Crystal record: NiSnSb (Pbca)

The starting structure is that of PtSiSb (Pbca), with Pt replaced by Ni, and Si replaced by Sn.

VASP relaxed the atoms and the lattice in PBE, with PBE PAW potentials (Ni_pv, Sn_d, Sb), a 520 eV cutoff, Gaussian smearing of 0.1 eV and 4×4×2 k-points along the computed cell's own vectors. The spins are collinear and spin–orbit coupling is left out, so no moment has an orbital part. An atom's moment is the part within a sphere round it, so the atoms' moments needn't add up to the cell's.

Computing times, on virtual CPUs of a shared server
Method | k-points | Work | Runs | Total CPU time
PBE (VASP) | 4×4×2 | 1 cell of 24 atoms, relaxed | 5 | 8.1 h
A total includes any relaxation, mostly from another method's geometry, and further runs for band edges, spin states, other properties or references, whose cells and meshes can differ.

The PBE formation energy is against the pure elements, each relaxed by the same method, and has no fitted corrections. In a test on known compounds, such values lay typically 0.05 eV per atom from measured enthalpies, and over 0.18 in one case of ten. It doesn't show whether the crystal is stable against other compounds.

Property | Method and value
Net spin moment of the 24-atom cell | PBE gives 0.00 μB
Formation energy | PBE gives −0.171 eV/atom
Volume | PBE gives 20.74 Å³ per atom

In PBE the state given has no atom with a moment of 0.1 μB or more, and no gap or one of under 0.1 eV. Its spins started with sizes of 1.5 μB on Ni. The crystal was first relaxed from a start with parallel spins, and two other patterns of signs were then tried at that geometry. Both ended with much the same moments as the first. An order that wasn't tried may lie lower. The relaxation kept the symmetry of the atoms and their starting spins. Any distortions of under 0.02 Å were then averaged out.

The crystal is orthorhombic, Pbca (No. 61), with a = 6.534 Å, b = 6.663 Å, c = 11.435 Å. These and the sites are of the conventional cell, and the computed one has 24 atoms.

Element | Site | Position | Spin moment in PBE (μB)
Ni | 8c | 0.4813, 0.3939, 0.3809 | 0.00
Sn | 8c | 0.3310, 0.2330, 0.0763 | 0.00
Sb | 8c | 0.3761, 0.0271, 0.3218 | 0.00